Relaxed structures: K2Se5

One point defect at a time was put into K2Se5: K vacancy; Se vacancy (4-fold site); Se vacancy (5-fold site). The perfect cell has 28 atoms. Its lattice was held, and the atoms relaxed.

K2Se5 (C2/m), relaxed in r2SCAN+D4:
{"group": "C2/m", "cell": {"a": 10.468, "b": 8.252, "c": 5.138, "beta": 115.85}, "sites": [["K", "4i", 0.1838, 0.5, 0.3571], ["Se", "2a", 0, 0, 0], ["Se", "8j", 0.0846, 0.2342, 0.7455]]}

A neutral K vacancy in K2Se5 (C2/m), 28-atom cell, relaxed in r2SCAN:
27
Lattice="-2.2803 8.3281 4.6375 -2.2803 -8.3281 4.6375 10.5294 0 0.1197" pbc="T T T"
Se 9.094 -1.913 1.334
Se 9.094 1.913 1.334
K 6.379 0 1.818
K 7.121 -4.191 3.074
K 7.121 4.191 3.074
Se 4.49 -2.243 3.493
Se -0.808 -1.869 3.474
Se -0.808 1.869 3.474
Se 4.49 2.243 3.493
Se 4.398 -6.129 3.566
Se 4.398 6.129 3.566
Se -2.214 0 4.576
Se 2.956 -4.335 4.75
Se 2.956 4.335 4.75
Se 1.562 -6.127 5.883
Se 1.521 -2.225 5.935
Se 6.797 -1.999 5.921
Se 6.797 1.999 5.921
Se 1.521 2.225 5.935
Se 1.562 6.127 5.883
K 4.044 0 6
K -1.121 -4.237 6.392
K -1.121 4.237 6.392
K -0.472 0 7.578
Se -3.149 -1.943 8.084
Se -3.149 1.943 8.084
Se 5.943 0 9.379

A neutral K vacancy in K2Se5 (C2/m), 28-atom cell, relaxed in PBEsol:
27
Lattice="-2.3191 8.2542 4.5775 -2.3191 -8.2542 4.5775 10.2954 0 -0.0848" pbc="T T T"
Se 8.84 -1.891 1.064
Se 8.84 1.891 1.064
K 6.185 0 1.647
K 6.918 -4.152 2.863
K 6.918 4.152 2.863
Se 4.259 -6.068 3.421
Se 4.312 -2.228 3.406
Se -0.852 -1.879 3.45
Se -0.852 1.879 3.45
Se 4.312 2.228 3.406
Se 4.259 6.068 3.421
Se -2.273 0 4.535
Se 2.808 -4.195 4.578
Se 2.808 4.195 4.578
Se 6.524 -1.964 5.607
Se 6.524 1.964 5.607
Se 1.403 -6.062 5.687
Se 1.376 -2.209 5.685
Se 1.376 2.209 5.685
Se 1.403 6.062 5.687
K 3.834 0 5.911
K -1.23 -4.199 6.259
K -1.23 4.199 6.259
K -0.581 0 7.444
Se -3.204 -1.918 8.013
Se -3.204 1.918 8.013
Se 5.633 0 9.06

A neutral K vacancy in K2Se5 (C2/m), 28-atom cell, relaxed in r2SCAN+D4:
27
Lattice="-2.2799 8.2515 4.6045 -2.2799 -8.2515 4.6045 10.4677 0 0.0894" pbc="T T T"
Se 9.028 -1.907 1.286
Se 9.028 1.907 1.286
K 6.337 0 1.772
K 7.07 -4.143 3.037
K 7.07 4.143 3.037
Se 4.374 -6.082 3.522
Se 4.438 -2.2 3.469
Se -0.788 -1.864 3.452
Se -0.788 1.864 3.452
Se 4.438 2.2 3.469
Se 4.374 6.082 3.522
Se -2.206 0 4.544
Se 2.919 -4.265 4.7
Se 2.919 4.265 4.7
Se 1.52 -6.083 5.822
Se 6.727 -1.99 5.837
Se 6.727 1.99 5.837
Se 1.52 6.083 5.822
Se 1.497 -2.187 5.856
Se 1.497 2.187 5.856
K 4.018 0 6.018
K -1.134 -4.189 6.321
K -1.134 4.189 6.321
K -0.488 0 7.536
Se -3.137 -1.941 8.027
Se -3.137 1.941 8.027
Se 5.883 0 9.283

A neutral Se vacancy (4-fold site) in K2Se5 (C2/m), 28-atom cell, relaxed in r2SCAN:
{"group": "C2/m", "cell": {"a": 10.336, "b": 16.656, "c": 10.53, "beta": 115.53}, "sites": [["K", "4i", 0.1697, 0, 0.1905], ["K", "4i", 0.1769, 0, 0.6845], ["K", "8j", 0.1719, 0.2504, 0.1843], ["Se", "2b", 0, 0.5, 0], ["Se", "4h", 0, 0.2676, 0.5], ["Se", "8j", 0.1243, 0.371, 0.4213], ["Se", "8j", 0.1325, 0.1275, 0.9022], ["Se", "8j", 0.1333, 0.1322, 0.4182], ["Se", "8j", 0.1336, 0.3869, 0.9185]]}

A neutral Se vacancy (4-fold site) in K2Se5 (C2/m), 28-atom cell, relaxed in PBEsol:
{"group": "C2/m", "cell": {"a": 10.263, "b": 16.508, "c": 10.296, "beta": 117.34}, "sites": [["K", "4i", 0.1809, 0, 0.6879], ["K", "4i", 0.1829, 0, 0.2021], ["K", "8j", 0.1756, 0.2536, 0.1855], ["Se", "2b", 0, 0.5, 0], ["Se", "4h", 0, 0.2595, 0.5], ["Se", "8j", 0.1197, 0.136, 0.4133], ["Se", "8j", 0.1243, 0.3865, 0.9106], ["Se", "8j", 0.1248, 0.3741, 0.4269], ["Se", "8j", 0.1278, 0.1261, 0.9045]]}

A neutral Se vacancy (4-fold site) in K2Se5 (C2/m), 28-atom cell, relaxed in r2SCAN+D4:
{"group": "C2/m", "cell": {"a": 10.276, "b": 16.503, "c": 10.468, "beta": 115.85}, "sites": [["K", "4i", 0.171, 0, 0.1922], ["K", "4i", 0.1769, 0, 0.6848], ["K", "8j", 0.1713, 0.2511, 0.1844], ["Se", "2b", 0, 0.5, 0], ["Se", "4h", 0, 0.2664, 0.5], ["Se", "8j", 0.1244, 0.3728, 0.4217], ["Se", "8j", 0.1306, 0.1325, 0.4172], ["Se", "8j", 0.132, 0.3863, 0.9154], ["Se", "8j", 0.132, 0.1276, 0.9027]]}

A neutral Se vacancy (5-fold site) in K2Se5 (C2/m), 28-atom cell, relaxed in r2SCAN:
27
Lattice="-2.2803 8.3281 4.6375 -2.2803 -8.3281 4.6375 10.5294 0 0.1197" pbc="T T T"
Se 9.12 -1.941 1.27
Se 9.142 1.991 1.311
Se 4.11 -2.327 1.719
K 6.483 0.009 1.678
K 7 -3.99 3.038
K 1.832 -0.11 2.973
K 7.054 4.124 3.095
Se -0.804 -1.985 3.439
Se 4.467 1.992 3.365
Se 4.487 -6.094 3.535
Se -0.766 1.927 3.47
Se 8.24 0.014 4.737
Se 2.82 -4.373 4.761
Se 2.795 4.361 4.912
Se 1.503 -6.103 5.756
Se 1.539 -2.22 5.823
Se 6.755 1.917 5.817
Se 6.735 -1.902 5.869
Se 1.563 2.239 5.904
K -1.069 4.224 6.24
K -1.141 -4.101 6.396
K 4.106 0.019 6.455
K -0.448 -0.051 7.699
Se -3.152 -1.915 8.012
Se -3.177 1.998 7.975
Se 2.172 -2.158 8.112
Se 5.974 0.028 9.352

A neutral Se vacancy (5-fold site) in K2Se5 (C2/m), 28-atom cell, relaxed in PBEsol:
27
Lattice="-2.3191 8.2542 4.5775 -2.3191 -8.2542 4.5775 10.2954 0 -0.0848" pbc="T T T"
Se 8.862 -1.922 1.038
Se 8.854 1.95 1.04
Se 3.886 -2.309 1.468
K 6.249 0.007 1.581
K 6.908 4.115 2.848
K 6.79 -3.961 2.867
K 1.765 -0.111 2.879
Se 4.315 2.098 3.309
Se 4.318 -6.034 3.387
Se -0.832 -1.966 3.448
Se -0.81 1.896 3.434
Se 4.323 6.083 3.384
Se 7.971 -0.006 4.488
Se 2.685 -4.297 4.559
Se 2.704 4.289 4.673
Se 6.456 1.9 5.51
Se 1.366 -6.029 5.582
Se 1.368 -2.207 5.635
Se 6.474 -1.877 5.626
Se 1.389 2.206 5.651
K -1.211 4.145 6.127
K 3.879 0.016 6.246
K -1.264 -4.097 6.257
K -0.545 -0.032 7.518
Se -3.251 1.973 7.911
Se -3.132 -1.882 7.99
Se -4.615 0.007 9.123

A neutral Se vacancy (5-fold site) in K2Se5 (C2/m), 28-atom cell, relaxed in r2SCAN+D4:
27
Lattice="-2.2799 8.2515 4.6045 -2.2799 -8.2515 4.6045 10.4677 0 0.0894" pbc="T T T"
Se 9.047 -1.935 1.223
Se 9.066 1.98 1.259
Se 4.062 -2.299 1.704
K 6.43 0.004 1.651
K 1.821 -0.102 2.946
K 6.951 -3.962 3.005
K 7.014 4.093 3.042
Se -0.802 -1.973 3.42
Se -0.764 1.925 3.446
Se 4.448 1.978 3.354
Se 4.455 -6.06 3.496
Se 2.794 -4.322 4.708
Se 8.179 0.013 4.673
Se 2.757 4.313 4.866
Se 1.484 -6.056 5.709
Se 6.692 1.924 5.747
Se 1.511 -2.186 5.763
Se 6.666 -1.897 5.79
Se 1.518 2.203 5.835
K -1.09 4.185 6.182
K -1.153 -4.07 6.316
K 4.065 0.022 6.369
K -0.462 -0.054 7.643
Se -3.16 1.994 7.933
Se -3.137 -1.911 7.96
Se 2.154 -2.128 8.051
Se 5.916 0.027 9.255
